Relaxed structures: HfTi2GeO8

Films of HfTi2GeO8 were cut with (001) or (010) faces. Each has the bulk's composition, and bare surfaces. Indices refer to the conventional cell of the ordered crystal (Immm). The in-plane lattice was held at the bulk's, and all atoms relaxed.

HfTi2GeO8 (Immm), relaxed in HSE06:
{"group": "Immm", "cell": {"a": 6.017, "b": 6.464, "c": 6.548}, "sites": [["Ge", "2c", 0, 0, 0.5], ["Hf", "2d", 0, 0.5, 0], ["O", "4i", 0, 0, 0.1942], ["O", "4j", 0, 0.5, 0.3119], ["O", "8n", 0.2286, 0.1968, 0.5], ["Ti", "4e", 0.2472, 0.5, 0.5]]}

HfTi2GeO8 (Immm), relaxed in r2SCAN+D3(BJ)-ATM:
{"group": "Immm", "cell": {"a": 6.024, "b": 6.465, "c": 6.544}, "sites": [["Ge", "2c", 0, 0, 0.5], ["Hf", "2d", 0, 0.5, 0], ["O", "4i", 0, 0, 0.1959], ["O", "4j", 0, 0.5, 0.3109], ["O", "8n", 0.2288, 0.1969, 0.5], ["Ti", "4e", 0.2475, 0.5, 0.5]]}

The (001) surface of HfTi2GeO8 (Immm), 9.8 Å film, relaxed in HSE06:
36
Lattice="6.0168 0 0 0 6.4644 0 0 0 22.1085" pbc="T T F"
O 0 3.232 6.541
O 3.008 3.232 6.682
O 1.36 1.206 7.626
O 4.656 1.206 7.626
Ti 1.439 3.232 7.648
Ti 4.578 3.232 7.648
O 1.36 5.258 7.626
O 4.656 5.258 7.626
Hf 3.008 0 7.862
Ge 0 0 7.959
O 0 3.232 9.014
O 3.008 3.232 9.181
O 0 0 9.785
O 3.008 0 9.791
Ti 1.513 0 11.054
Ti 4.503 0 11.054
O 1.593 1.896 11.054
O 4.424 1.896 11.054
Hf 0 3.232 11.054
Ge 3.008 3.232 11.054
O 1.593 4.568 11.054
O 4.424 4.568 11.054
O 0 0 12.324
O 3.008 0 12.318
O 3.008 3.232 12.927
O 0 3.232 13.094
Ge 0 0 14.149
Hf 3.008 0 14.246
O 1.36 1.206 14.483
O 4.656 1.206 14.483
Ti 1.439 3.232 14.461
Ti 4.578 3.232 14.461
O 1.36 5.258 14.483
O 4.656 5.258 14.483
O 3.008 3.232 15.426
O 0 3.232 15.568

The (001) surface of HfTi2GeO8 (Immm), 9.8 Å film, relaxed in PBEsol:
36
Lattice="6.0187 0 0 0 6.4789 0 0 0 22.1085" pbc="T T F"
O 0 3.239 6.529
O 3.009 3.239 6.666
O 1.37 1.214 7.61
O 4.649 1.214 7.61
Ti 1.442 3.239 7.644
Ti 4.577 3.239 7.644
O 1.37 5.265 7.61
O 4.649 5.265 7.61
Ge 0 0 7.939
Hf 3.009 0 7.87
O 0 3.239 9.017
O 3.009 3.239 9.169
O 0 0 9.779
O 3.009 0 9.79
Ti 1.506 0 11.054
Ti 4.512 0 11.054
O 1.589 1.901 11.054
O 4.429 1.901 11.054
Hf 0 3.239 11.054
Ge 3.009 3.239 11.054
O 1.589 4.578 11.054
O 4.429 4.578 11.054
O 0 0 12.329
O 3.009 0 12.318
O 3.009 3.239 12.94
O 0 3.239 13.091
Ge 0 0 14.169
Hf 3.009 0 14.239
O 1.37 1.214 14.499
O 4.649 1.214 14.499
Ti 1.442 3.239 14.465
Ti 4.577 3.239 14.465
O 1.37 5.265 14.499
O 4.649 5.265 14.499
O 3.009 3.239 15.443
O 0 3.239 15.58

The (001) surface of HfTi2GeO8 (Immm), 9.8 Å film, relaxed in r2SCAN:
36
Lattice="6.0304 0 0 0 6.4775 0 0 0 22.1085" pbc="T T F"
O 0 3.239 6.524
O 3.015 3.239 6.663
O 1.365 1.209 7.622
O 4.665 1.209 7.622
Ti 1.444 3.239 7.641
Ti 4.587 3.239 7.641
O 1.365 5.268 7.622
O 4.665 5.268 7.622
Ge 0 0 7.95
Hf 3.015 0 7.86
O 0 3.239 9.017
O 3.015 3.239 9.177
O 0 0 9.777
O 3.015 0 9.784
Ti 1.513 0 11.054
Ti 4.517 0 11.054
O 1.598 1.904 11.054
O 4.432 1.904 11.054
Hf 0 3.239 11.054
Ge 3.015 3.239 11.054
O 1.598 4.573 11.054
O 4.432 4.573 11.054
O 0 0 12.331
O 3.015 0 12.325
O 3.015 3.239 12.932
O 0 3.239 13.091
Ge 0 0 14.159
Hf 3.015 0 14.249
O 1.365 1.209 14.487
O 4.665 1.209 14.487
Ti 1.444 3.239 14.468
Ti 4.587 3.239 14.468
O 1.365 5.268 14.487
O 4.665 5.268 14.487
O 3.015 3.239 15.446
O 0 3.239 15.585

The (001) surface of HfTi2GeO8 (Immm), 9.8 Å film, relaxed in r2SCAN+D3(BJ)-ATM:
36
Lattice="6.0244 0 0 0 6.4649 0 0 0 22.1085" pbc="T T F"
O 0 3.232 6.528
O 3.012 3.232 6.664
O 1.363 1.208 7.627
O 4.661 1.208 7.627
Ti 1.443 3.232 7.645
Ti 4.581 3.232 7.645
O 1.363 5.257 7.627
O 4.661 5.257 7.627
Hf 3.012 0 7.862
Ge 0 0 7.955
O 0 3.232 9.021
O 3.012 3.232 9.177
O 0 0 9.78
O 3.012 0 9.785
Ti 1.512 0 11.054
Ti 4.512 0 11.054
O 1.598 1.901 11.054
O 4.426 1.901 11.054
Hf 0 3.232 11.054
Ge 3.012 3.232 11.054
O 1.598 4.564 11.054
O 4.426 4.564 11.054
O 0 0 12.329
O 3.012 0 12.324
O 3.012 3.232 12.931
O 0 3.232 13.088
Ge 0 0 14.154
Hf 3.012 0 14.246
O 1.363 1.208 14.482
O 4.661 1.208 14.482
Ti 1.443 3.232 14.463
Ti 4.581 3.232 14.463
O 1.363 5.257 14.482
O 4.661 5.257 14.482
O 3.012 3.232 15.444
O 0 3.232 15.58

The (010) surface of HfTi2GeO8 (Immm), 9.7 Å film, relaxed in HSE06:
36
Lattice="6.5483 0 0 0 6.0168 0 0 0 22.0388" pbc="T T F"
O 0 1.66 6.546
O 0 4.357 6.546
Hf 0 0 7.558
O 2.104 0 7.594
O 4.444 0 7.594
Ge 0 3.008 7.714
O 2.072 3.008 7.741
O 4.476 3.008 7.741
Ti 3.274 1.503 7.913
Ti 3.274 4.514 7.913
O 0 1.615 9.093
O 0 4.402 9.093
O 3.274 1.373 9.738
O 3.274 4.644 9.738
O 1.348 0 11.019
Ge 3.274 0 11.019
O 5.2 0 11.019
Ti 0 1.515 11.019
O 1.267 3.008 11.019
Hf 3.274 3.008 11.019
O 5.281 3.008 11.019
Ti 0 4.502 11.019
O 3.274 1.373 12.301
O 3.274 4.644 12.301
O 0 1.615 12.946
O 0 4.402 12.946
Ti 3.274 1.503 14.126
Ti 3.274 4.514 14.126
Ge 0 3.008 14.325
O 2.072 3.008 14.298
O 4.476 3.008 14.298
O 2.104 0 14.445
O 4.444 0 14.445
Hf 0 0 14.481
O 0 1.66 15.493
O 0 4.357 15.493

The (010) surface of HfTi2GeO8 (Immm), 9.7 Å film, relaxed in PBEsol:
36
Lattice="6.5529 0 0 0 6.0187 0 0 0 22.0388" pbc="T T F"
O 0 1.65 6.521
O 0 4.368 6.521
Hf 0 0 7.552
O 2.099 0 7.587
O 4.454 0 7.587
Ge 0 3.009 7.699
O 2.066 3.009 7.721
O 4.487 3.009 7.721
Ti 3.276 1.502 7.905
Ti 3.276 4.516 7.905
O 0 1.608 9.089
O 0 4.411 9.089
O 3.276 1.38 9.733
O 3.276 4.639 9.733
O 1.349 0 11.019
Ge 3.276 0 11.019
O 5.204 0 11.019
Ti 0 1.513 11.019
O 1.272 3.009 11.019
Hf 3.276 3.009 11.019
O 5.281 3.009 11.019
Ti 0 4.506 11.019
O 3.276 1.38 12.306
O 3.276 4.639 12.306
O 0 1.608 12.95
O 0 4.411 12.95
Ti 3.276 1.502 14.134
Ti 3.276 4.516 14.134
Ge 0 3.009 14.34
O 2.066 3.009 14.317
O 4.487 3.009 14.317
Hf 0 0 14.487
O 2.099 0 14.452
O 4.454 0 14.452
O 0 1.65 15.518
O 0 4.368 15.518

The (010) surface of HfTi2GeO8 (Immm), 9.7 Å film, relaxed in r2SCAN:
36
Lattice="6.557 0 0 0 6.0304 0 0 0 22.0388" pbc="T T F"
O 0 1.661 6.532
O 0 4.369 6.532
Hf 0 0 7.547
O 2.1 0 7.589
O 4.457 0 7.589
Ge 0 3.015 7.703
O 2.064 3.015 7.732
O 4.493 3.015 7.732
Ti 3.278 1.506 7.906
Ti 3.278 4.525 7.906
O 0 1.617 9.085
O 0 4.414 9.085
O 3.278 1.377 9.738
O 3.278 4.654 9.738
O 1.355 0 11.019
Ge 3.278 0 11.019
O 5.202 0 11.019
Ti 0 1.516 11.019
O 1.274 3.015 11.019
Hf 3.278 3.015 11.019
O 5.283 3.015 11.019
Ti 0 4.515 11.019
O 3.278 1.377 12.301
O 3.278 4.654 12.301
O 0 1.617 12.954
O 0 4.414 12.954
Ti 3.278 1.506 14.133
Ti 3.278 4.525 14.133
Ge 0 3.015 14.336
O 2.064 3.015 14.307
O 4.493 3.015 14.307
Hf 0 0 14.492
O 2.1 0 14.45
O 4.457 0 14.45
O 0 1.661 15.507
O 0 4.369 15.507

The (010) surface of HfTi2GeO8 (Immm), 9.7 Å film, relaxed in r2SCAN+D3(BJ)-ATM:
36
Lattice="6.5438 0 0 0 6.0244 0 0 0 22.0388" pbc="T T F"
O 0 1.66 6.534
O 0 4.365 6.534
Hf 0 0 7.551
O 2.095 0 7.594
O 4.449 0 7.594
Ge 0 3.012 7.707
O 2.058 3.012 7.738
O 4.486 3.012 7.738
Ti 3.272 1.504 7.91
Ti 3.272 4.52 7.91
O 0 1.615 9.087
O 0 4.41 9.087
O 3.272 1.375 9.74
O 3.272 4.649 9.74
O 1.353 0 11.019
Ge 3.272 0 11.019
O 5.191 0 11.019
Ti 0 1.514 11.019
O 1.271 3.012 11.019
Hf 3.272 3.012 11.019
O 5.273 3.012 11.019
Ti 0 4.511 11.019
O 3.272 1.375 12.299
O 3.272 4.649 12.299
O 0 1.615 12.951
O 0 4.41 12.951
Ti 3.272 1.504 14.128
Ti 3.272 4.52 14.128
Ge 0 3.012 14.332
O 2.058 3.012 14.301
O 4.486 3.012 14.301
O 2.095 0 14.445
O 4.449 0 14.445
Hf 0 0 14.488
O 0 1.66 15.504
O 0 4.365 15.504
